Relaxed structures: Si4C3Ge

The amount of N in Si4C3Ge was varied, by putting it in place of one C atom (site 2 of 2) in cells of 32 and 16 atoms. In each cell the atoms and the lattice relaxed.

Si4C3Ge (Pmm2), relaxed in LDA (CP2K):
{"group": "Pmm2", "cell": {"a": 3.082, "b": 6.697, "c": 4.629}, "sites": [["C", "1b", 0, 0.5, 0.9926], ["C", "2h", 0.5, 0.2779, 0.4931], ["Ge", "1a", 0, 0, 0.9822], ["Si", "1c", 0.5, 0, 0.3588], ["Si", "1d", 0.5, 0.5, 0.2298], ["Si", "2g", 0, 0.2904, 0.7252]]}

N substituting for C (site 2 of 2) in Si4C3Ge (Pmm2), 8.33% N, relaxed in r2SCAN (VASP) (doubtful: the cells may differ in a second way, such as a distortion that only some of them made, so their differences needn't come from the stated change):
32
Lattice="-6.1721 0.0124 -4.6087 6.1721 0.0124 -4.6087 0 -6.9457 4.6267" pbc="T T T"
Si -1.235 0.012 -7.595
Si 1.543 -0.004 -7.491
Si -0.003 -4.825 -5.906
Si -0.007 -1.96 -5.793
Ge -3.337 -0.002 -4.955
C 0.002 -3.46 -4.607
Si 1.543 -3.616 -3.509
Si -1.555 -3.457 -3.53
Si -1.851 0 -2.987
C -4.629 -4.75 -2.355
C 1.543 -5.119 -2.287
C -1.518 -4.979 -2.333
C 4.604 -4.979 -2.333
N 1.543 -2.341 -2.286
C -1.557 -1.941 -2.333
C 4.644 -1.941 -2.333
C -4.629 -1.849 -2.287
Si -3.083 -4.837 -1.298
Si 0.039 -2.093 -1.344
Si 3.047 -2.093 -1.344
Si -0.011 -4.969 -1.197
Si 3.097 -4.969 -1.197
Si -3.079 -1.972 -1.184
Ge 0.251 -0.014 -0.346
C -3.088 -3.472 0.002
C 0.001 -3.451 -0.04
C 3.085 -3.451 -0.04
Ge -0.11 -6.931 0.08
Ge 3.196 -6.931 0.08
Si -1.531 -3.47 1.079
Si 1.543 -3.346 1.061
Si 1.543 -6.602 1.747

N substituting for C (site 2 of 2) in Si4C3Ge (Pmm2), 8.33% N, relaxed in PBEsol (VASP) (doubtful: the cells may differ in a second way, such as a distortion that only some of them made, so their differences needn't come from the stated change):
32
Lattice="-6.1588 0.0098 -4.6022 6.1588 0.0098 -4.6022 0 -6.944 4.6162" pbc="T T T"
Si -1.257 0.011 -7.548
Si 1.54 -0.008 -7.472
Si -0.003 -4.83 -5.9
Si -0.007 -1.972 -5.795
Ge -3.3 -0.002 -4.922
C 0.002 -3.461 -4.606
Ge -0.105 0.009 -4.556
Ge 3.184 0.009 -4.556
Si 1.54 -3.616 -3.512
Si -1.553 -3.459 -3.53
Si -1.822 0.001 -2.946
C -4.619 -4.769 -2.36
C 1.54 -5.113 -2.296
C -1.516 -4.983 -2.34
C 4.596 -4.983 -2.34
N 1.54 -2.316 -2.299
C -4.619 -1.858 -2.296
C -1.552 -1.939 -2.341
C 4.631 -1.939 -2.341
Si -3.076 -4.839 -1.298
Si 0.036 -2.088 -1.343
Si 3.043 -2.088 -1.343
Si -0.009 -4.961 -1.202
Si 3.088 -4.961 -1.202
Si -3.072 -1.982 -1.193
Ge 0.221 -0.012 -0.32
C -3.081 -3.471 -0.003
C 0.001 -3.451 -0.046
C 3.078 -3.451 -0.046
Si -1.527 -3.469 1.072
Si 1.54 -3.35 1.054
Si 1.54 -6.64 1.771

N substituting for C (site 2 of 2) in Si4C3Ge (Pmm2), 8.33% N, relaxed in LDA (CP2K) (doubtful: the cells may differ in a second way, such as a distortion that only some of them made, so their differences needn't come from the stated change):
32
Lattice="-6.1128 0.0095 -4.568 6.1128 0.0095 -4.568 0 -6.8648 4.5816" pbc="T T T"
Si -1.25 0.01 -7.521
Si 1.528 -0.008 -7.424
Si -0.001 -4.779 -5.854
Si -0.005 -1.945 -5.748
Ge -3.286 -0.002 -4.887
C 0.001 -3.422 -4.571
Ge -0.094 0.01 -4.517
Ge 3.15 0.01 -4.517
Si 1.528 -3.573 -3.487
Si -1.541 -3.42 -3.502
Si -1.807 0.001 -2.953
C 1.528 -5.054 -2.277
C -1.505 -4.932 -2.317
C 4.562 -4.932 -2.317
C -4.585 -4.718 -2.339
N 1.528 -2.283 -2.281
C -1.542 -1.911 -2.318
C 4.598 -1.911 -2.318
C -4.585 -1.835 -2.276
Si -3.055 -4.788 -1.286
Si 0.032 -2.06 -1.327
Si 3.024 -2.06 -1.327
Si -0.008 -4.909 -1.191
Si 3.065 -4.909 -1.191
Si -3.051 -1.954 -1.18
Ge 0.23 -0.012 -0.319
C -3.057 -3.432 -0.003
C 0.001 -3.412 -0.045
C 3.056 -3.412 -0.045
Si 1.528 -3.315 1.048
Si -1.515 -3.429 1.066
Si 1.528 -6.571 1.747

N substituting for C (site 2 of 2) in Si4C3Ge (Pmm2), 16.7% N, relaxed in r2SCAN (VASP):
16
Lattice="-3.0608 0.0272 -4.5193 3.0608 0.0272 -4.5193 0 -7.1502 0.0405" pbc="T T T"
N 1.53 -2.257 -6.72
Si 0.02 -2.085 -5.756
Si -0.007 -5.008 -5.725
Ge 0.007 0.019 -4.693
C -0.011 -3.532 -4.533
Si 1.53 -3.561 -3.453
Si -1.53 -3.579 -3.431
Si 1.53 -7.125 -2.834
Si -1.53 -6.89 -2.723
C 1.53 -5.107 -2.293
C -1.53 -5.044 -2.288
C 1.53 -2.019 -2.309
Si 0.007 -5.035 -1.206
Si -0.02 -2.112 -1.237
Ge -0.007 -0.008 -0.174
C 0.011 -3.56 -0.014

N substituting for C (site 2 of 2) in Si4C3Ge (Pmm2), 16.7% N, relaxed in PBEsol (VASP):
16
Lattice="-3.0515 0.0195 -4.5124 3.0515 0.0195 -4.5124 0 -7.1394 0.0283" pbc="T T T"
N 1.526 -2.238 -6.739
Si 0.017 -2.087 -5.758
Si -0.01 -5.007 -5.727
Ge -0.004 0.01 -4.679
C -0.01 -3.533 -4.54
Si 1.526 -3.561 -3.457
Si -1.526 -3.582 -3.44
Si 1.526 -7.118 -2.806
Si -1.526 -6.923 -2.675
C 1.526 -5.108 -2.312
C -1.526 -5.046 -2.295
C 1.526 -2.012 -2.325
Si 0.01 -5.027 -1.214
Si -0.017 -2.107 -1.246
Ge 0.004 -0.01 -0.167
C 0.01 -3.552 -0.028

N substituting for C (site 2 of 2) in Si4C3Ge (Pmm2), 16.7% N, relaxed in LDA (CP2K):
16
Lattice="-3.0315 0.0191 -4.4876 3.0315 0.0191 -4.4876 0 -7.0366 0.028" pbc="T T T"
N 1.516 -2.193 -6.7
Si -0.008 -4.941 -5.694
Si 0.013 -2.05 -5.72
Ge -0.007 0.012 -4.644
C -0.009 -3.483 -4.514
Si -1.516 -3.531 -3.423
Si 1.516 -3.51 -3.439
Si 1.516 -7.02 -2.823
Si -1.516 -6.834 -2.686
C -1.516 -4.976 -2.279
C 1.516 -5.041 -2.291
C 1.516 -1.977 -2.306
Si 0.008 -4.96 -1.207
Si -0.013 -2.069 -1.232
Ge 0.007 -0.007 -0.156
C 0.009 -3.502 -0.026
